Computed properties of Cu2ZnTiTe4 (Aem2)

This crystal was built from Cu2ZnGeTe4 (I-4) by rearranging the Cu and Ge atoms into a pattern of space group Aem2, then replacing Ge by Ti.

The geometry is from r2SCAN (VASP, 500 eV cutoff) under symmetry constraints. Single-point runs followed with vdW-DF2 (VASP). Values from PBEsol (GPAW) and the machine-learned potential MACE-MPA-0 follow a separate relaxation.

Computing times, on virtual CPUs of a shared Intel Xeon server
Method | k-points | One run
r2SCAN (VASP) | 4×4×4 | not given
PBEsol (GPAW) | 4×4×4 | 4 min on 8 CPUs
vdW-DF2 (VASP) | 4×4×4 | not given
MACE-MPA-0 | n/a | under 1 s on 1 CPU
One run is the wall time to compute the 16-atom cell from scratch, at fixed geometry with those k-points, plus any analysis of its bands, orbitals and charges, which differs between methods.

r2SCAN tends to overstate a metal's moments. vdW-DF2 is the second nonlocal van der Waals functional, made for molecules. The density of states is a broadened average over interpolated bands, and can be 20% or more from the value at the Fermi level itself. The spins were started parallel, and another order may lie lower.

Orthorhombic, Aem2 (No. 39), with a = 8.520 Å, b = 8.500 Å, c = 12.192 Å
Cu 4c (0.746, 1/4, 0.2483), 4b (1/2, 0, 0.4922)
Ti 4a (0, 0, 0.0085)
Zn 4c (0.272, 1/4, 0.2520)
Te 8d (0.742, 0.004, 0.1248), 4c (0.513, 1/4, 0.3778), 4c (0.001, 1/4, 0.8717)

Property | r2SCAN | PBEsol | MACE-MPA-0 | vdW-DF2
Formation energy (eV/atom) | −0.348 | −0.205 | −0.294 | n/a
Spin moment per atom (μB) | 0.02 | 0.02 | n/a | 0.02
Volume per atom (Å³) | 27.59 | 26.67 | 28.55 | n/a
Bulk modulus (GPa) | n/a | n/a | 42 | n/a
Density of states within 0.4 eV of E_F (states/eV per atom) | 0.45 | 0.54 | n/a | 0.57

It has no band gap in r2SCAN, and the states at the Fermi level are mainly Ti d. The hybrid HSE06 in the program VASP has no result, as it failed a test of convergence.

At 0 K, MACE-MPA-0 finds no imaginary vibration at the zone centre.